Relaxed structures: LaAlGe2

The outermost plane of Al on both faces of a (001) film of LaAlGe2 was replaced by Co, Cu or Sn. The film has 12 atoms in its cell. They relaxed, at the in-plane lattice that an earlier step gave it.

A (001) film of LaAlGe2, about 7 Å thick (on the ordered crystal's own axes), relaxed in PBEsol:
12
Lattice="4.4808 0 0 -2.2404 8.1701 0 0 0 17.7147" pbc="T T F"
Ge 2.24 3.983 6.416
Al 0 5.213 6.53
Ge 0 7.713 6.572
La 0 1.718 6.824
Ge 2.24 0.485 8.857
Al 2.24 2.961 8.857
Ge 0 4.12 8.857
La 2.24 6.452 8.857
La 0 1.718 10.89
Ge 0 7.713 11.142
Al 0 5.213 11.185
Ge 2.24 3.983 11.298

A (001) film of LaAlGe2, about 7 Å thick (on the ordered crystal's own axes), with Co for the outermost Al, relaxed in PBEsol:
12
Lattice="4.4808 0 0 -2.2404 8.1701 0 0 0 17.8822" pbc="T T F"
Ge 2.24 4.203 6.593
Ge 0 7.433 6.766
La 0 1.854 6.89
Co 0 5.124 6.885
Ge 2.24 0.477 8.941
Al 2.24 2.93 8.941
Ge 0 4.187 8.941
La 2.24 6.448 8.941
La 0 1.854 10.993
Co 0 5.124 10.998
Ge 0 7.433 11.117
Ge 2.24 4.203 11.289

A (001) film of LaAlGe2, about 7 Å thick (on the ordered crystal's own axes), with Cu for the outermost Al, relaxed in PBEsol:
12
Lattice="4.4808 0 0 -2.2404 8.1701 0 0 0 17.8822" pbc="T T F"
Ge 2.24 4.085 6.618
Ge 0 7.606 6.689
La 0 1.761 6.849
Cu 0 5.213 6.826
Ge 2.24 0.436 8.941
Al 2.24 2.919 8.941
Ge 0 4.151 8.941
La 2.24 6.434 8.941
La 0 1.761 11.033
Cu 0 5.213 11.056
Ge 0 7.606 11.194
Ge 2.24 4.085 11.265

A (001) film of LaAlGe2, about 7 Å thick (on the ordered crystal's own axes), with Sn for the outermost Al, relaxed in PBEsol:
12
Lattice="4.4808 0 0 -2.2404 8.1701 0 0 0 17.8822" pbc="T T F"
Sn 0 5.243 5.763
Ge 2.24 3.914 6.606
Ge 0 7.754 6.637
La 0 1.69 6.879
Ge 2.24 0.468 8.941
Al 2.24 2.956 8.941
Ge 0 4.232 8.941
La 2.24 6.411 8.941
La 0 1.69 11.003
Ge 0 7.754 11.246
Ge 2.24 3.914 11.276
Sn 0 5.243 12.12
